Computed properties of Ga3BP3Sb (P3m1)

The starting structure is that of GaP (P6_3mc), with 1/4 of the P replaced by Sb and 1/4 of the Ga replaced by B in one ordered arrangement.

We optimised the atoms and lattice with plane-wave PBEsol in VASP, keeping the symmetry. For comparison we relaxed it with the machine-learned potential PET-OMat-S.

Computing times, on virtual CPUs of a shared server
Method | k-points | One run
PBEsol (VASP) | 11×11×3 | 2.2 min on 1 CPU
PET-OMat-S | n/a | under 1 s on 1 CPU
One run is the wall time to compute the 8-atom cell from scratch, at fixed geometry with those k-points, plus any analysis of its bands, orbitals and charges, which differs between methods.

The density of states is a broadened average over interpolated bands, and can be 20% or more from the value at the Fermi level itself. The formation energy's elemental references include orthorhombic P.

data_Ga3BP3Sb
_symmetry_space_group_name_H-M 'P3m1'
_symmetry_Int_Tables_number 156
_cell_length_a 3.772
_cell_length_b 3.772
_cell_length_c 12.75
_cell_angle_alpha 90
_cell_angle_beta 90
_cell_angle_gamma 120
loop_
_atom_site_label
_atom_site_fract_x
_atom_site_fract_y
_atom_site_fract_z
B1 0.3333 0.6667 0.0166
P1 0.6667 0.3333 0.5576
P2 0.6667 0.3333 0.0581
P3 0.3333 0.6667 0.3084
Ga1 0.6667 0.3333 0.7388
Ga2 0.6667 0.3333 0.2432
Ga3 0.3333 0.6667 0.4923
Sb1 0.3333 0.6667 0.837

Property | Method and value
Formation energy (eV/atom) | PBEsol gives −0.007, PET-OMat-S gives −0.019
Volume per atom (Å³) | PBEsol gives 19.63, PET-OMat-S gives 20.20
Bulk modulus (GPa) | PET-OMat-S gives 74
Density of states at E_F (states/eV per atom) | PBEsol gives 0.16

It has no band gap in PBEsol.

At 0 K, PET-OMat-S finds no imaginary vibration in a supercell of 32 atoms.